Relaxed structures: Rh2CoPb

Shear strain was applied to Rh2CoPb between [001] and [100]. The strain is the decrease of the right angle between them, in hundredths of a radian. Only the atoms relaxed in the strained cells.

Rh2CoPb (I4/mmm), spin-polarized, relaxed in r2SCAN (doubtful: it relaxed to a cell whose proportions differ from the given one's by over 8%):
{"group": "I4/mmm", "cell": {"a": 4.246, "c": 6.839}, "sites": [["Co", "2a", 0, 0, 0], ["Pb", "2b", 0, 0, 0.5], ["Rh", "4d", 0, 0.5, 0.25]]}

Rh2CoPb (I4/mmm), +1.5% shear strain between [001] and [100], spin-polarized, relaxed in PBEsol:
{"group": "C2/m", "cell": {"a": 8.298, "b": 4.039, "c": 4.04, "beta": 118.27}, "sites": [["Co", "2a", 0, 0, 0], ["Pb", "2d", 0, 0.5, 0.5], ["Rh", "4i", 0.25, 0.5, 0.2483]]}

Rh2CoPb (I4/mmm), +1.5% shear strain between [001] and [100], spin-polarized, relaxed in r2SCAN (doubtful: it relaxed to a cell whose proportions differ from the given one's by over 8%):
{"group": "C2/m", "cell": {"a": 7.995, "b": 4.246, "c": 4.246, "beta": 121.21}, "sites": [["Co", "2a", 0, 0, 0], ["Pb", "2d", 0, 0.5, 0.5], ["Rh", "4i", 0.25, 0.5, 0.2478]]}

Rh2CoPb (I4/mmm), +3% shear strain between [001] and [100], spin-polarized, relaxed in PBEsol:
{"group": "C2/m", "cell": {"a": 8.246, "b": 4.039, "c": 4.04, "beta": 117.6}, "sites": [["Co", "2a", 0, 0, 0], ["Pb", "2d", 0, 0.5, 0.5], ["Rh", "4i", 0.25, 0.5, 0.2465]]}

Rh2CoPb (I4/mmm), +3% shear strain between [001] and [100], spin-polarized, relaxed in r2SCAN:
{"group": "C2/m", "cell": {"a": 7.941, "b": 4.246, "c": 4.247, "beta": 120.58}, "sites": [["Co", "2a", 0, 0, 0], ["Pb", "2d", 0, 0.5, 0.5], ["Rh", "4i", 0.2499, 0.5, 0.2455]]}

Rh2CoPb (I4/mmm), +4.5% shear strain between [001] and [100], spin-polarized, relaxed in PBEsol:
{"group": "C2/m", "cell": {"a": 8.193, "b": 4.039, "c": 4.04, "beta": 116.94}, "sites": [["Co", "2a", 0, 0, 0], ["Pb", "2d", 0, 0.5, 0.5], ["Rh", "4i", 0.2499, 0.5, 0.2447]]}

Rh2CoPb (I4/mmm), +4.5% shear strain between [001] and [100], spin-polarized, relaxed in r2SCAN:
{"group": "C2/m", "cell": {"a": 7.887, "b": 4.246, "c": 4.247, "beta": 119.95}, "sites": [["Co", "2a", 0, 0, 0], ["Pb", "2d", 0, 0.5, 0.5], ["Rh", "4i", 0.2497, 0.5, 0.2432]]}
